Relaxed structures: Nb3Mo7

In Nb3Mo7, every Mo atom was replaced by Ta or W. Each began in the structure of Nb3Mo7, and the atoms and the lattice relaxed within its symmetry.

Nb3Mo7 (C2/m), relaxed in PBEsol (VASP):
{"group": "C2/m", "cell": {"a": 13.431, "b": 4.472, "c": 5.506, "beta": 105.91}, "sites": [["Mo", "2c", 0, 0, 0.5], ["Mo", "4i", 0.0987, 0.5, 0.8978], ["Mo", "4i", 0.1002, 0.5, 0.3997], ["Mo", "4i", 0.1998, 0, 0.3023], ["Nb", "2a", 0, 0, 0], ["Nb", "4i", 0.1994, 0, 0.7998]]}

Nb3Ta7 (C2/m), relaxed in PBEsol (VASP):
{"group": "C2/m", "cell": {"a": 13.917, "b": 4.634, "c": 5.674, "beta": 105.86}, "sites": [["Nb", "2a", 0, 0, 0], ["Nb", "4i", 0.2002, 0, 0.7957], ["Ta", "2c", 0, 0, 0.5], ["Ta", "4i", 0.0989, 0.5, 0.4005], ["Ta", "4i", 0.101, 0.5, 0.9016], ["Ta", "4i", 0.1997, 0, 0.2974]]}

Nb3W7 (C2/m), relaxed in PBEsol (VASP):
{"group": "C2/m", "cell": {"a": 13.501, "b": 4.506, "c": 5.519, "beta": 105.8}, "sites": [["Nb", "2a", 0, 0, 0], ["Nb", "4i", 0.1995, 0, 0.799], ["W", "2c", 0, 0, 0.5], ["W", "4i", 0.099, 0.5, 0.8984], ["W", "4i", 0.1001, 0.5, 0.3997], ["W", "4i", 0.1998, 0, 0.302]]}

Nb3Ta7 (C2/m), held on the lattice of Nb3Mo7, relaxed in r2SCAN (VASP):
{"group": "C2/m", "cell": {"a": 13.528, "b": 4.51, "c": 5.551, "beta": 105.94}, "sites": [["Nb", "2a", 0, 0, 0], ["Nb", "4i", 0.2001, 0, 0.7954], ["Ta", "2c", 0, 0, 0.5], ["Ta", "4i", 0.0988, 0.5, 0.4005], ["Ta", "4i", 0.1013, 0.5, 0.9022], ["Ta", "4i", 0.1997, 0, 0.2969]]}

Nb3Ta7 (C2/m), held on the lattice of Nb3Mo7, relaxed in PBEsol (VASP):
{"group": "C2/m", "cell": {"a": 13.431, "b": 4.472, "c": 5.506, "beta": 105.91}, "sites": [["Nb", "2a", 0, 0, 0], ["Nb", "4i", 0.2, 0, 0.7962], ["Ta", "2c", 0, 0, 0.5], ["Ta", "4i", 0.0991, 0.5, 0.4004], ["Ta", "4i", 0.1011, 0.5, 0.9018], ["Ta", "4i", 0.1998, 0, 0.2972]]}
